Relaxed structures: TiCr5

Biaxial strain was applied to TiCr5 in the (010) plane. Positive strain is tensile. Indices refer to the conventional cell of the ordered crystal (C2/m). On the cubic axes of the simpler crystal in which Ti and Cr aren't told apart, (010) is of the type {110}. The atoms and the rest of the lattice relaxed, so that the only stress is the imposed one.

TiCr5 (C2/m), relaxed in HSEsol (our DFT code):
{"group": "C2/m", "cell": {"a": 8.526, "b": 4.034, "c": 4.875, "beta": 124.46}, "sites": [["Cr", "2c", 0, 0, 0.5], ["Cr", "4i", 0.1595, 0.5, 0.8329], ["Cr", "4i", 0.1752, 0.5, 0.3472], ["Ti", "2a", 0, 0, 0]]}

TiCr5 (C2/m), relaxed in WC (SIESTA):
{"group": "C2/m", "cell": {"a": 8.631, "b": 4.049, "c": 4.978, "beta": 125.11}, "sites": [["Cr", "2c", 0, 0, 0.5], ["Cr", "4i", 0.1615, 0.5, 0.831], ["Cr", "4i", 0.173, 0.5, 0.3435], ["Ti", "2a", 0, 0, 0]]}

TiCr5 (C2/m), -0.8% biaxial strain in the (010) plane, relaxed in r2SCAN (our DFT code):
{"group": "C2/m", "cell": {"a": 8.612, "b": 4.098, "c": 4.945, "beta": 124.95}, "sites": [["Cr", "2c", 0, 0, 0.5], ["Cr", "4i", 0.1605, 0.5, 0.8315], ["Cr", "4i", 0.1736, 0.5, 0.3441], ["Ti", "2a", 0, 0, 0]]}

TiCr5 (C2/m), -0.8% biaxial strain in the (010) plane, relaxed in PBEsol (our DFT code):
{"group": "C2/m", "cell": {"a": 8.546, "b": 4.074, "c": 4.927, "beta": 125.13}, "sites": [["Cr", "2c", 0, 0, 0.5], ["Cr", "4i", 0.1615, 0.5, 0.8311], ["Cr", "4i", 0.1722, 0.5, 0.342], ["Ti", "2a", 0, 0, 0]]}

TiCr5 (C2/m), -0.8% biaxial strain in the (010) plane, relaxed in HSE06 (our DFT code):
{"group": "C2/m", "cell": {"a": 8.543, "b": 4.102, "c": 4.875, "beta": 124.43}, "sites": [["Cr", "2c", 0, 0, 0.5], ["Cr", "4i", 0.1589, 0.5, 0.8332], ["Cr", "4i", 0.1748, 0.5, 0.3468], ["Ti", "2a", 0, 0, 0]]}

TiCr5 (C2/m), -0.8% biaxial strain in the (010) plane, relaxed in WC (SIESTA):
{"group": "C2/m", "cell": {"a": 8.562, "b": 4.084, "c": 4.939, "beta": 125.11}, "sites": [["Cr", "2c", 0, 0, 0.5], ["Cr", "4i", 0.1613, 0.5, 0.8311], ["Cr", "4i", 0.1724, 0.5, 0.3424], ["Ti", "2a", 0, 0, 0]]}

TiCr5 (C2/m), -1.6% biaxial strain in the (010) plane, relaxed in r2SCAN (our DFT code):
{"group": "C2/m", "cell": {"a": 8.542, "b": 4.135, "c": 4.905, "beta": 124.95}, "sites": [["Cr", "2c", 0, 0, 0.5], ["Cr", "4i", 0.1603, 0.5, 0.8315], ["Cr", "4i", 0.1729, 0.5, 0.3429], ["Ti", "2a", 0, 0, 0]]}

TiCr5 (C2/m), -1.6% biaxial strain in the (010) plane, relaxed in PBEsol (our DFT code):
{"group": "C2/m", "cell": {"a": 8.477, "b": 4.109, "c": 4.887, "beta": 125.13}, "sites": [["Cr", "2c", 0, 0, 0.5], ["Cr", "4i", 0.1613, 0.5, 0.8312], ["Cr", "4i", 0.1717, 0.5, 0.3409], ["Ti", "2a", 0, 0, 0]]}

TiCr5 (C2/m), -1.6% biaxial strain in the (010) plane, relaxed in HSE06 (our DFT code):
{"group": "C2/m", "cell": {"a": 8.474, "b": 4.136, "c": 4.836, "beta": 124.43}, "sites": [["Cr", "2c", 0, 0, 0.5], ["Cr", "4i", 0.1585, 0.5, 0.8329], ["Cr", "4i", 0.1741, 0.5, 0.3454], ["Ti", "2a", 0, 0, 0]]}

TiCr5 (C2/m), -1.6% biaxial strain in the (010) plane, relaxed in WC (SIESTA):
{"group": "C2/m", "cell": {"a": 8.493, "b": 4.12, "c": 4.899, "beta": 125.11}, "sites": [["Cr", "2c", 0, 0, 0.5], ["Cr", "4i", 0.1611, 0.5, 0.8311], ["Cr", "4i", 0.1719, 0.5, 0.3413], ["Ti", "2a", 0, 0, 0]]}

TiCr5 (C2/m), -2.4% biaxial strain in the (010) plane, relaxed in r2SCAN (our DFT code):
{"group": "C2/m", "cell": {"a": 8.473, "b": 4.173, "c": 4.865, "beta": 124.95}, "sites": [["Cr", "2c", 0, 0, 0.5], ["Cr", "4i", 0.16, 0.5, 0.8315], ["Cr", "4i", 0.1723, 0.5, 0.3417], ["Ti", "2a", 0, 0, 0]]}

TiCr5 (C2/m), -2.4% biaxial strain in the (010) plane, relaxed in PBEsol (our DFT code):
{"group": "C2/m", "cell": {"a": 8.408, "b": 4.147, "c": 4.847, "beta": 125.13}, "sites": [["Cr", "2c", 0, 0, 0.5], ["Cr", "4i", 0.161, 0.5, 0.8313], ["Cr", "4i", 0.1712, 0.5, 0.3399], ["Ti", "2a", 0, 0, 0]]}

TiCr5 (C2/m), -2.4% biaxial strain in the (010) plane, relaxed in HSE06 (our DFT code):
{"group": "C2/m", "cell": {"a": 8.405, "b": 4.179, "c": 4.796, "beta": 124.43}, "sites": [["Cr", "2c", 0, 0, 0.5], ["Cr", "4i", 0.1581, 0.5, 0.8327], ["Cr", "4i", 0.1733, 0.5, 0.3439], ["Ti", "2a", 0, 0, 0]]}

TiCr5 (C2/m), -2.4% biaxial strain in the (010) plane, relaxed in HSEsol (our DFT code):
{"group": "C2/m", "cell": {"a": 8.32, "b": 4.146, "c": 4.758, "beta": 124.46}, "sites": [["Cr", "2c", 0, 0, 0.5], ["Cr", "4i", 0.1584, 0.5, 0.8323], ["Cr", "4i", 0.173, 0.5, 0.3431], ["Ti", "2a", 0, 0, 0]]}

TiCr5 (C2/m), -2.4% biaxial strain in the (010) plane, relaxed in WC (SIESTA):
{"group": "C2/m", "cell": {"a": 8.424, "b": 4.157, "c": 4.859, "beta": 125.11}, "sites": [["Cr", "2c", 0, 0, 0.5], ["Cr", "4i", 0.1609, 0.5, 0.8312], ["Cr", "4i", 0.1714, 0.5, 0.3404], ["Ti", "2a", 0, 0, 0]]}

TiCr5 (C2/m), -2.4% biaxial strain in the (010) plane, other dimensions held, relaxed in r2SCAN (our DFT code):
{"group": "C2/m", "cell": {"a": 8.473, "b": 4.064, "c": 4.865, "beta": 124.95}, "sites": [["Cr", "2c", 0, 0, 0.5], ["Cr", "4i", 0.1608, 0.5, 0.8314], ["Cr", "4i", 0.1727, 0.5, 0.3425], ["Ti", "2a", 0, 0, 0]]}

TiCr5 (C2/m), -2.4% biaxial strain in the (010) plane, other dimensions held, relaxed in PBEsol (our DFT code):
{"group": "C2/m", "cell": {"a": 8.408, "b": 4.041, "c": 4.847, "beta": 125.13}, "sites": [["Cr", "2c", 0, 0, 0.5], ["Cr", "4i", 0.1618, 0.5, 0.8311], ["Cr", "4i", 0.1715, 0.5, 0.3405], ["Ti", "2a", 0, 0, 0]]}

TiCr5 (C2/m), -2.4% biaxial strain in the (010) plane, other dimensions held, relaxed in HSE06 (our DFT code):
{"group": "C2/m", "cell": {"a": 8.405, "b": 4.066, "c": 4.796, "beta": 124.43}, "sites": [["Cr", "2c", 0, 0, 0.5], ["Cr", "4i", 0.1591, 0.5, 0.8328], ["Cr", "4i", 0.174, 0.5, 0.3451], ["Ti", "2a", 0, 0, 0]]}

TiCr5 (C2/m), -2.4% biaxial strain in the (010) plane, other dimensions held, relaxed in WC (SIESTA):
{"group": "C2/m", "cell": {"a": 8.424, "b": 4.049, "c": 4.859, "beta": 125.11}, "sites": [["Cr", "2c", 0, 0, 0.5], ["Cr", "4i", 0.1616, 0.5, 0.831], ["Cr", "4i", 0.1717, 0.5, 0.3409], ["Ti", "2a", 0, 0, 0]]}
